Relaxed structures: Zn2SSe

Films of Zn2SSe with (010) faces were cut to different thicknesses. Each has the bulk's composition, and bare surfaces. Indices refer to the conventional cell of the ordered crystal (Cm). On the cubic axes of the simpler crystal in which S and Se aren't told apart, (010) is of the type {110}. The in-plane lattice was held at the bulk's, and all atoms relaxed.

Zn2SSe (Cm), relaxed in PBEsol:
{"group": "Cm", "cell": {"a": 12.88, "b": 3.885, "c": 6.73, "beta": 100.07}, "sites": [["S", "2a", 0.0606, 0.5, 0.1822], ["S", "2a", 0.3134, 0.5, 0.9411], ["Se", "2a", 0.0643, 0, 0.6922], ["Se", "2a", 0.3116, 0, 0.4348], ["Zn", "2a", 0.0034, 0.5, 0.49], ["Zn", "2a", 0.2441, 0.5, 0.2383], ["Zn", "2a", 0.2559, 0, 0.7621], ["Zn", "2a", 0.4966, 0.5, 0.0091]]}

The (010) surface of Zn2SSe (Cm), 3.9 Å film, relaxed in PBEsol:
16
Lattice="6.7298 0 0 -2.2511 12.6817 0 0 0 14.9425" pbc="T T F"
Se 3.208 2.211 6.178
Se 0.943 5.473 6.188
S -1.307 8.64 6.485
S 3.195 11.732 6.475
Zn 1.264 3.273 7.056
Zn -0.984 6.501 7.146
Zn 3.559 0.078 7.189
Zn 3.552 9.647 7.276
Zn 4.678 3.306 7.667
Zn 0.141 0.16 7.797
Zn 2.434 6.419 7.753
Zn 0.138 9.614 7.887
S -0.182 2.3 8.458
S 4.32 5.392 8.467
Se 2.082 8.552 8.765
Se -0.182 11.814 8.755

The (010) surface of Zn2SSe (Cm), 5.8 Å film, relaxed in PBEsol:
24
Lattice="6.7298 0 0 -2.2511 12.6817 0 0 0 16.885" pbc="T T F"
Se 3.384 2.393 6.302
Se 1.049 5.527 6.304
S -1.195 8.676 6.423
S 3.385 11.881 6.421
Zn 3.633 0.11 6.876
Zn 1.258 3.247 6.914
Zn -1.031 6.486 6.926
Zn 3.582 9.691 6.893
S -0.146 2.282 8.442
Zn 4.366 3.093 8.442
S 4.328 5.449 8.442
Zn 2.081 6.156 8.442
Se 2.096 8.612 8.442
Zn -0.244 9.336 8.442
Se -0.132 11.788 8.442
Zn 4.289 12.613 8.442
Zn 3.633 0.11 10.009
Zn 1.258 3.247 9.971
Zn -1.031 6.486 9.959
Zn 3.582 9.691 9.992
S -1.195 8.676 10.462
S 3.385 11.881 10.464
Se 3.384 2.393 10.583
Se 1.049 5.527 10.581

The (010) surface of Zn2SSe (Cm), 7.8 Å film, relaxed in PBEsol:
32
Lattice="6.7298 0 0 -2.2511 12.6817 0 0 0 18.8274" pbc="T T F"
Se 1.061 5.514 6.249
Se 3.368 2.384 6.252
S -1.184 8.682 6.408
S 3.367 11.89 6.412
Zn 3.643 0.139 6.964
Zn 1.299 3.273 7.012
Zn -0.952 6.519 7.013
Zn 3.629 9.726 6.974
Zn 4.436 3.146 8.285
Zn 2.197 6.218 8.261
Zn -0.169 9.387 8.335
Zn 4.318 12.654 8.355
S -0.116 2.307 8.503
S 4.402 5.484 8.493
Se 2.155 8.651 8.503
Se -0.114 11.819 8.513
Se 3.281 2.31 10.324
Se 1.011 5.478 10.315
S -1.242 8.648 10.325
S 3.276 11.824 10.334
Zn 0.956 3.046 10.492
Zn 5.443 6.313 10.472
Zn 3.311 9.487 10.543
Zn 1.071 12.559 10.566
Zn 0.173 0.179 11.815
Zn 0.174 9.614 11.815
Zn 4.754 3.385 11.854
Zn 2.517 6.48 11.864
S -0.058 2.341 12.419
S 4.493 5.549 12.416
Se 2.242 8.725 12.576
Se -0.065 11.855 12.579

The (010) surface of Zn2SSe (Cm), 9.7 Å film, relaxed in PBEsol:
40
Lattice="6.7298 0 0 -2.2511 12.6817 0 0 0 20.7699" pbc="T T F"
Se 3.402 2.416 6.271
Se 1.078 5.532 6.279
S -1.149 8.699 6.437
S 3.419 11.92 6.428
Zn 3.68 0.157 6.917
Zn 3.655 9.745 6.936
Zn 1.316 3.283 6.995
Zn -0.948 6.53 7.005
Zn 4.443 3.156 8.337
Zn 2.182 6.22 8.325
Se 2.16 8.657 8.433
Zn -0.165 9.384 8.402
Se -0.092 11.82 8.436
Zn 4.345 12.66 8.407
S -0.108 2.312 8.474
S 4.393 5.491 8.471
Se 3.327 2.354 10.385
Zn 0.981 3.065 10.385
Se 1.025 5.503 10.385
Zn 5.437 6.318 10.385
S -1.214 8.659 10.385
Zn 3.34 9.511 10.385
S 3.341 11.856 10.385
Zn 1.134 12.594 10.385
S -0.108 2.312 12.296
S 4.393 5.491 12.299
Se 2.16 8.657 12.337
Se -0.092 11.82 12.334
Zn 4.443 3.156 12.433
Zn 2.182 6.22 12.445
Zn -0.165 9.384 12.368
Zn 4.345 12.66 12.363
Zn 1.316 3.283 13.775
Zn -0.948 6.53 13.765
Zn 3.655 9.745 13.834
Zn 3.68 0.157 13.853
S -1.149 8.699 14.333
S 3.419 11.92 14.342
Se 3.402 2.416 14.499
Se 1.078 5.532 14.491
